Relaxed structures: InNbO4

In InNbO4, one In atom in 4 was replaced by Mo, Sb or Te. All runs used one cell of 24 atoms, in which the atoms and the lattice relaxed.

Mo substituting for In in InNbO4 (P2/c), 1 in 4, spin-polarized, relaxed in r2SCAN:
24
Lattice="-4.7363 0 -5.1731 4.9112 0 -5.1471 4.8238 -5.782 0.013" pbc="T T T"
Nb 2.565 -3.915 -9.024
In 0.157 -1.032 -9.016
O 3.819 -5.06 -8.198
O 3.575 -2.275 -8.068
O 1.486 -3.473 -7.423
O 1.282 -0.656 -7.198
Mo 4.933 -4.849 -6.437
Nb 2.543 -1.884 -6.442
O -1.064 -0.656 -5.702
O 3.76 -0.688 -5.643
O -1.267 -3.473 -5.477
O 3.557 -3.521 -5.504
O 1.46 -2.297 -4.833
O 6.291 -2.275 -4.807
O 6.047 -5.06 -4.676
O 1.235 -5.095 -4.648
Nb 2.477 -3.912 -3.864
In 0.062 -1.032 -3.884
O 3.72 -5.095 -3.079
O 3.495 -2.297 -2.894
O 1.398 -3.521 -2.223
O 1.195 -0.688 -2.084
In 4.846 -4.743 -1.277
Nb 2.412 -1.884 -1.285

Mo substituting for In in InNbO4 (P2/c), 1 in 4, spin-polarized, relaxed in PBEsol:
24
Lattice="-4.7138 0 -5.1679 4.8854 0 -5.1397 4.7996 -5.7701 0.0141" pbc="T T T"
Nb 2.55 -3.895 -9.012
In 0.155 -1.022 -8.997
O 3.807 -5.03 -8.156
O 3.551 -2.271 -8.068
O 1.469 -3.458 -7.413
O 1.269 -0.637 -7.165
Mo 4.907 -4.842 -6.428
Nb 2.526 -1.896 -6.438
O -1.054 -0.637 -5.72
O 3.736 -0.695 -5.63
O -1.254 -3.458 -5.471
O 3.548 -3.537 -5.518
O 1.454 -2.301 -4.822
O 6.263 -2.271 -4.789
O 6.007 -5.03 -4.7
O 1.226 -5.086 -4.636
Nb 2.464 -3.891 -3.858
In 0.059 -1.022 -3.887
O 3.702 -5.086 -3.08
O 3.475 -2.301 -2.894
O 1.381 -3.537 -2.199
O 1.193 -0.695 -2.087
In 4.821 -4.748 -1.274
Nb 2.403 -1.896 -1.278

Mo substituting for In in InNbO4 (P2/c), 1 in 4, spin-polarized, relaxed in r2SCAN+rVV10:
24
Lattice="-4.7258 0 -5.1603 4.8994 0 -5.1335 4.8126 -5.7632 0.0134" pbc="T T T"
Nb 2.558 -3.906 -9
In 0.155 -1.034 -8.993
O 3.81 -5.051 -8.175
O 3.571 -2.274 -8.045
O 1.477 -3.455 -7.407
O 1.28 -0.647 -7.183
Mo 4.921 -4.829 -6.42
Nb 2.537 -1.874 -6.426
O -1.063 -0.647 -5.684
O 3.748 -0.676 -5.625
O -1.26 -3.455 -5.461
O 3.554 -3.503 -5.488
O 1.452 -2.296 -4.823
O 6.271 -2.274 -4.795
O 6.032 -5.051 -4.665
O 1.234 -5.087 -4.639
Nb 2.471 -3.904 -3.853
In 0.062 -1.034 -3.874
O 3.709 -5.087 -3.068
O 3.491 -2.296 -2.884
O 1.389 -3.503 -2.219
O 1.195 -0.676 -2.082
In 4.834 -4.723 -1.273
Nb 2.406 -1.874 -1.281

Sb substituting for In in InNbO4 (P2/c), 1 in 4, relaxed in r2SCAN:
24
Lattice="-4.7906 0 -5.1636 5.0661 0 -5.2284 4.9284 -5.7735 -0.0324" pbc="T T T"
In 0.252 -1.075 -9.151
Nb 2.705 -3.9 -9.109
O 3.954 -5.13 -8.404
O 3.727 -2.311 -8.097
O 1.621 -3.489 -7.482
O 1.353 -0.678 -7.307
Sb 5.101 -4.749 -6.527
Nb 2.607 -1.864 -6.481
O 3.886 -0.682 -5.767
O -1.008 -0.678 -5.684
O -1.276 -3.489 -5.508
O 3.596 -3.421 -5.478
O 6.474 -2.311 -4.958
O 1.496 -2.264 -4.893
O 1.301 -5.089 -4.698
O 6.247 -5.13 -4.651
Nb 2.567 -3.92 -3.913
In 0.092 -1.075 -3.84
O 3.834 -5.089 -3.128
O 3.639 -2.264 -2.933
O 1.538 -3.421 -2.348
O 1.249 -0.682 -2.059
In 4.963 -4.705 -1.331
Nb 2.528 -1.864 -1.346

Sb substituting for In in InNbO4 (P2/c), 1 in 4, relaxed in PBEsol:
24
Lattice="-4.7839 0 -5.1535 5.0478 0 -5.2079 4.9159 -5.7771 -0.0272" pbc="T T T"
Nb 2.689 -3.894 -9.08
In 0.239 -1.071 -9.123
O 3.937 -5.127 -8.38
O 3.716 -2.323 -8.071
O 1.612 -3.488 -7.452
O 1.349 -0.691 -7.29
Sb 5.081 -4.729 -6.503
Nb 2.592 -1.869 -6.464
O -1.019 -0.691 -5.661
O 3.869 -0.684 -5.75
O -1.282 -3.488 -5.5
O 3.592 -3.427 -5.469
O 1.498 -2.272 -4.87
O 6.446 -2.323 -4.935
O 1.295 -5.087 -4.68
O 6.225 -5.127 -4.626
Nb 2.557 -3.913 -3.899
In 0.091 -1.071 -3.829
O 3.818 -5.087 -3.119
O 3.616 -2.272 -2.928
O 1.522 -3.427 -2.329
O 1.244 -0.684 -2.049
In 4.949 -4.712 -1.322
Nb 2.522 -1.869 -1.334

Sb substituting for In in InNbO4 (P2/c), 1 in 4, relaxed in r2SCAN+rVV10:
24
Lattice="-4.7814 0 -5.146 5.0611 0 -5.215 4.9212 -5.7457 -0.0345" pbc="T T T"
Nb 2.705 -3.887 -9.083
In 0.255 -1.078 -9.123
O 3.951 -5.117 -8.375
O 3.731 -2.308 -8.069
O 1.616 -3.465 -7.465
O 1.355 -0.663 -7.289
Sb 5.096 -4.709 -6.51
Nb 2.604 -1.847 -6.463
O -1.005 -0.663 -5.662
O 3.882 -0.668 -5.749
O -1.267 -3.465 -5.486
O 3.599 -3.399 -5.458
O 6.461 -2.308 -4.952
O 1.49 -2.262 -4.885
O 1.302 -5.076 -4.688
O 6.242 -5.117 -4.646
Nb 2.566 -3.909 -3.903
In 0.094 -1.078 -3.828
O 3.829 -5.076 -3.118
O 3.641 -2.262 -2.921
O 1.532 -3.399 -2.347
O 1.249 -0.668 -2.057
In 4.956 -4.675 -1.33
Nb 2.527 -1.847 -1.342

Te substituting for In in InNbO4 (P2/c), 1 in 4, spin-polarized, relaxed in r2SCAN:
24
Lattice="-4.7717 0 -5.1575 5.0999 0 -5.2715 4.9358 -5.7324 -0.057" pbc="T T T"
Nb 2.755 -3.823 -9.154
In 0.303 -1.082 -9.193
O 4.029 -5.113 -8.382
O 3.751 -2.288 -8.144
O 1.642 -3.436 -7.537
O 1.333 -0.591 -7.301
Te 5.141 -4.854 -6.575
Nb 2.671 -1.88 -6.465
O 3.932 -0.655 -5.806
O -0.923 -0.591 -5.736
O -1.231 -3.436 -5.499
O 3.628 -3.397 -5.501
O 6.53 -2.288 -5.007
O 1.504 -2.266 -4.908
O 6.253 -5.113 -4.769
O 1.331 -5.071 -4.73
Nb 2.591 -3.906 -3.939
In 0.107 -1.082 -3.843
O 3.851 -5.071 -3.149
O 3.678 -2.266 -2.971
O 1.554 -3.397 -2.378
O 1.25 -0.655 -2.073
In 4.977 -4.648 -1.361
Nb 2.511 -1.88 -1.414

Te substituting for In in InNbO4 (P2/c), 1 in 4, spin-polarized, relaxed in PBEsol:
24
Lattice="-4.7665 0 -5.1453 5.0841 0 -5.2496 4.9253 -5.7319 -0.0522" pbc="T T T"
In 0.294 -1.08 -9.163
Nb 2.741 -3.825 -9.122
O 4.005 -5.095 -8.355
O 3.737 -2.295 -8.112
O 1.626 -3.431 -7.514
O 1.335 -0.61 -7.271
Te 5.124 -4.81 -6.549
Nb 2.645 -1.883 -6.458
O 3.909 -0.663 -5.788
O -0.938 -0.61 -5.722
O -1.229 -3.431 -5.48
O 3.633 -3.41 -5.501
O 6.511 -2.295 -4.986
O 1.514 -2.267 -4.886
O 1.326 -5.065 -4.706
O 6.242 -5.095 -4.743
Nb 2.582 -3.892 -3.924
In 0.103 -1.08 -3.831
O 3.838 -5.065 -3.143
O 3.65 -2.267 -2.962
O 1.53 -3.41 -2.347
O 1.255 -0.663 -2.06
In 4.965 -4.66 -1.352
Nb 2.518 -1.883 -1.391

Te substituting for In in InNbO4 (P2/c), 1 in 4, spin-polarized, relaxed in r2SCAN+rVV10:
24
Lattice="-4.7606 0 -5.1387 5.0944 0 -5.2582 4.9275 -5.7027 -0.0597" pbc="T T T"
In 0.31 -1.086 -9.163
Nb 2.756 -3.81 -9.127
O 4.026 -5.096 -8.354
O 3.755 -2.283 -8.113
O 1.637 -3.409 -7.521
O 1.338 -0.579 -7.281
Te 5.136 -4.81 -6.558
Nb 2.668 -1.861 -6.448
O 3.927 -0.639 -5.785
O -0.92 -0.579 -5.715
O -1.219 -3.409 -5.475
O 3.633 -3.376 -5.481
O 6.517 -2.283 -5.002
O 1.498 -2.264 -4.899
O 6.246 -5.096 -4.761
O 1.333 -5.058 -4.719
Nb 2.589 -3.893 -3.929
In 0.107 -1.086 -3.833
O 3.845 -5.058 -3.139
O 3.68 -2.264 -2.958
O 1.545 -3.376 -2.376
O 1.251 -0.639 -2.073
In 4.969 -4.616 -1.359
Nb 2.51 -1.861 -1.41
